Relaxed structures: CoNi2B3

The Co and Ni atoms of CoNi2B3 were arranged in different patterns on the sites that they share. All patterns used one cell of 12 atoms with 6 of these sites, and the atoms and the lattice relaxed.

CoNi2B3 (Amm2), relaxed in r2SCAN (VASP):
{"group": "Amm2", "cell": {"a": 8.906, "b": 2.902, "c": 7.243}, "sites": [["B", "2a", 0, 0, 0.5713], ["B", "2b", 0.5, 0, 0.4343], ["B", "4c", 0.1668, 0, 0.4291], ["B", "4c", 0.3321, 0, 0.5703], ["Co", "4c", 0.165, 0, 0.1421], ["Ni", "2a", 0, 0, 0.8548], ["Ni", "2b", 0.5, 0, 0.149], ["Ni", "4c", 0.3327, 0, 0.8538]]}

CoNi2B3 (Amm2), relaxed in PBEsol (VASP):
{"group": "Amm2", "cell": {"a": 8.921, "b": 2.878, "c": 7.243}, "sites": [["B", "2a", 0, 0, 0.5715], ["B", "2b", 0.5, 0, 0.4342], ["B", "4c", 0.1668, 0, 0.4289], ["B", "4c", 0.332, 0, 0.5705], ["Co", "4c", 0.165, 0, 0.1418], ["Ni", "2a", 0, 0, 0.8549], ["Ni", "2b", 0.5, 0, 0.1493], ["Ni", "4c", 0.3327, 0, 0.8538]]}

CoNi2B3 (Amm2), relaxed in BLYP (SIESTA):
{"group": "Amm2", "cell": {"a": 9.068, "b": 3.017, "c": 7.349}, "sites": [["B", "2a", 0, 0, 0.5693], ["B", "2b", 0.5, 0, 0.4378], ["B", "4c", 0.1668, 0, 0.4311], ["B", "4c", 0.3322, 0, 0.5679], ["Co", "4c", 0.1651, 0, 0.1422], ["Ni", "2a", 0, 0, 0.8534], ["Ni", "2b", 0.5, 0, 0.151], ["Ni", "4c", 0.3323, 0, 0.853]]}

CoNi2B3 (Cmcm), relaxed in r2SCAN (VASP):
{"group": "Cmcm", "cell": {"a": 2.898, "b": 7.249, "c": 8.91}, "sites": [["B", "4c", 0, 0.0728, 0.25], ["B", "8f", 0, 0.0684, 0.585], ["Co", "4c", 0, 0.3584, 0.25], ["Ni", "8f", 0, 0.3527, 0.5829]]}

CoNi2B3 (Cmcm), relaxed in PBEsol (VASP):
{"group": "Cmcm", "cell": {"a": 2.873, "b": 7.25, "c": 8.926}, "sites": [["B", "4c", 0, 0.0731, 0.25], ["B", "8f", 0, 0.0686, 0.5851], ["Co", "4c", 0, 0.3587, 0.25], ["Ni", "8f", 0, 0.3527, 0.5827]]}

CoNi2B3 (Cmcm), relaxed in BLYP (SIESTA):
{"group": "Cmcm", "cell": {"a": 3.015, "b": 7.352, "c": 9.066}, "sites": [["B", "4c", 0, 0.0714, 0.25], ["B", "8f", 0, 0.0657, 0.5849], ["Co", "4c", 0, 0.3591, 0.25], ["Ni", "8f", 0, 0.3512, 0.5834]]}

CoNi2B3 (C2/m), relaxed in r2SCAN (VASP):
{"group": "C2/m", "cell": {"a": 7.241, "b": 2.902, "c": 8.912, "beta": 90.13}, "sites": [["B", "4i", 0.068, 0.5, 0.4172], ["B", "4i", 0.0682, 0.5, 0.7517], ["B", "4i", 0.0733, 0.5, 0.081], ["Co", "4i", 0.1402, 0, 0.9154], ["Ni", "4i", 0.1469, 0, 0.2492], ["Ni", "4i", 0.1473, 0, 0.5839]]}

CoNi2B3 (C2/m), relaxed in PBEsol (VASP):
{"group": "C2/m", "cell": {"a": 7.242, "b": 2.878, "c": 8.927, "beta": 90.15}, "sites": [["B", "4i", 0.0682, 0.5, 0.4172], ["B", "4i", 0.0685, 0.5, 0.7518], ["B", "4i", 0.0735, 0.5, 0.0809], ["Co", "4i", 0.14, 0, 0.9153], ["Ni", "4i", 0.1469, 0, 0.2492], ["Ni", "4i", 0.1475, 0, 0.5841]]}

CoNi2B3 (C2/m), relaxed in BLYP (SIESTA):
{"group": "C2/m", "cell": {"a": 7.349, "b": 3.016, "c": 9.071, "beta": 90.14}, "sites": [["B", "4i", 0.065, 0.5, 0.4171], ["B", "4i", 0.0658, 0.5, 0.7517], ["B", "4i", 0.0718, 0.5, 0.0808], ["Co", "4i", 0.1405, 0, 0.9153], ["Ni", "4i", 0.1482, 0, 0.2491], ["Ni", "4i", 0.1486, 0, 0.5837]]}
